Relaxed structures: Nb2Cr3Co

In Nb2Cr3Co, one Co atom in 4 was replaced by Fe, Ni or Cu. All runs used one cell of 24 atoms, in which the atoms and the lattice relaxed.

Nb2Cr3Co (R-3m), relaxed in r2SCAN:
{"group": "R-3m", "cell": {"a": 4.75, "c": 12.328}, "sites": [["Co", "3a", 0, 0, 0], ["Cr", "9d", 0, 0.5, 0.5], ["Nb", "6c", 0, 0, 0.3761]]}

Nb2Cr3Co (R-3m), relaxed in r2SCAN+rVV10:
{"group": "R-3m", "cell": {"a": 4.739, "c": 12.296}, "sites": [["Co", "3a", 0, 0, 0], ["Cr", "9d", 0, 0.5, 0.5], ["Nb", "6c", 0, 0, 0.376]]}

Nb2Cr3Co (R-3m), relaxed in HSE06:
{"group": "R-3m", "cell": {"a": 4.729, "c": 12.219}, "sites": [["Co", "3a", 0, 0, 0], ["Cr", "9d", 0, 0.5, 0.5], ["Nb", "6c", 0, 0, 0.3736]]}

Fe substituting for Co in Nb2Cr3Co (R-3m), 1 in 4, spin-polarized, relaxed in r2SCAN (doubtful: the cells may be in different spin or electronic states, so their differences needn't come from the stated change):
{"group": "R-3m", "cell": {"a": 9.622, "c": 12.239}, "sites": [["Co", "9e", 0, 0.5, 0], ["Cr", "18g", 0, 0.2498, 0.5], ["Cr", "18h", 0.0835, 0.1669, 0.1674], ["Fe", "3a", 0, 0, 0], ["Nb", "6c", 0, 0, 0.3765], ["Nb", "18h", 0.0003, 0.5001, 0.6236]]}

Fe substituting for Co in Nb2Cr3Co (R-3m), 1 in 4, spin-polarized, relaxed in PBEsol:
{"group": "R-3m", "cell": {"a": 9.466, "c": 12.214}, "sites": [["Co", "9e", 0, 0.5, 0], ["Cr", "18g", 0, 0.2499, 0.5], ["Cr", "18h", 0.0833, 0.1667, 0.1664], ["Fe", "3a", 0, 0, 0], ["Nb", "6c", 0, 0, 0.3753], ["Nb", "18h", 0.0001, 0.5, 0.3753]]}

Fe substituting for Co in Nb2Cr3Co (R-3m), 1 in 4, spin-polarized, relaxed in r2SCAN+rVV10 (doubtful: the cells may be in different spin or electronic states, so their differences needn't come from the stated change):
{"group": "R-3m", "cell": {"a": 9.595, "c": 12.213}, "sites": [["Co", "9e", 0, 0.5, 0], ["Cr", "18g", 0, 0.2497, 0.5], ["Cr", "18h", 0.0835, 0.167, 0.1674], ["Fe", "3a", 0, 0, 0], ["Nb", "6c", 0, 0, 0.3763], ["Nb", "18h", 0.0002, 0.5001, 0.6237]]}

Ni substituting for Co in Nb2Cr3Co (R-3m), 1 in 4, relaxed in r2SCAN:
{"group": "R-3m", "cell": {"a": 9.483, "c": 12.384}, "sites": [["Co", "9e", 0, 0.5, 0], ["Cr", "18g", 0, 0.249, 0.5], ["Cr", "18h", 0.0837, 0.1674, 0.1671], ["Nb", "6c", 0, 0, 0.3758], ["Nb", "18h", 0.0001, 0.5001, 0.3769], ["Ni", "3a", 0, 0, 0]]}

Ni substituting for Co in Nb2Cr3Co (R-3m), 1 in 4, relaxed in PBEsol:
{"group": "R-3m", "cell": {"a": 9.434, "c": 12.292}, "sites": [["Co", "9e", 0, 0.5, 0], ["Cr", "18g", 0, 0.2491, 0.5], ["Cr", "18h", 0.0836, 0.1671, 0.1672], ["Nb", "6c", 0, 0, 0.3754], ["Nb", "18h", 0.0001, 0.5001, 0.3763], ["Ni", "3a", 0, 0, 0]]}

Ni substituting for Co in Nb2Cr3Co (R-3m), 1 in 4, relaxed in r2SCAN+rVV10:
{"group": "R-3m", "cell": {"a": 9.462, "c": 12.349}, "sites": [["Co", "9e", 0, 0.5, 0], ["Cr", "18g", 0, 0.249, 0.5], ["Cr", "18h", 0.0837, 0.1674, 0.1671], ["Nb", "6c", 0, 0, 0.3757], ["Nb", "18h", 0.0001, 0.5, 0.3768], ["Ni", "3a", 0, 0, 0]]}

Ni substituting for Co in Nb2Cr3Co (R-3m), 1 in 4, relaxed in HSE06:
{"group": "R-3m", "cell": {"a": 9.425, "c": 12.322}, "sites": [["Co", "9e", 0, 0.5, 0], ["Cr", "18g", 0, 0.2498, 0.5], ["Cr", "18h", 0.0842, 0.1684, 0.1672], ["Nb", "6c", 0, 0, 0.3746], ["Nb", "18h", 0.0002, 0.5001, 0.6239], ["Ni", "3a", 0, 0, 0]]}

Cu substituting for Co in Nb2Cr3Co (R-3m), 1 in 4, relaxed in r2SCAN:
{"group": "R-3m", "cell": {"a": 9.489, "c": 12.412}, "sites": [["Co", "9e", 0, 0.5, 0], ["Cr", "18g", 0, 0.2477, 0.5], ["Cr", "18h", 0.0841, 0.1682, 0.1678], ["Cu", "3a", 0, 0, 0], ["Nb", "6c", 0, 0, 0.3753], ["Nb", "18h", 0.0006, 0.5003, 0.3771]]}

Cu substituting for Co in Nb2Cr3Co (R-3m), 1 in 4, relaxed in PBEsol:
{"group": "R-3m", "cell": {"a": 9.438, "c": 12.32}, "sites": [["Co", "9e", 0, 0.5, 0], ["Cr", "18g", 0, 0.248, 0.5], ["Cr", "18h", 0.0839, 0.1678, 0.168], ["Cu", "3a", 0, 0, 0], ["Nb", "6c", 0, 0, 0.3751], ["Nb", "18h", 0.0007, 0.5003, 0.3766]]}

Cu substituting for Co in Nb2Cr3Co (R-3m), 1 in 4, relaxed in r2SCAN+rVV10:
{"group": "R-3m", "cell": {"a": 9.468, "c": 12.375}, "sites": [["Co", "9e", 0, 0.5, 0], ["Cr", "18g", 0, 0.2478, 0.5], ["Cr", "18h", 0.0841, 0.1681, 0.1678], ["Cu", "3a", 0, 0, 0], ["Nb", "6c", 0, 0, 0.3752], ["Nb", "18h", 0.0006, 0.5003, 0.377]]}

Cu substituting for Co in Nb2Cr3Co (R-3m), 1 in 4, relaxed in HSE06:
{"group": "R-3m", "cell": {"a": 9.441, "c": 12.331}, "sites": [["Co", "9e", 0, 0.5, 0], ["Cr", "18g", 0, 0.2484, 0.5], ["Cr", "18h", 0.085, 0.1699, 0.1675], ["Cu", "3a", 0, 0, 0], ["Nb", "6c", 0, 0, 0.3739], ["Nb", "18h", 0.0009, 0.5005, 0.3762]]}
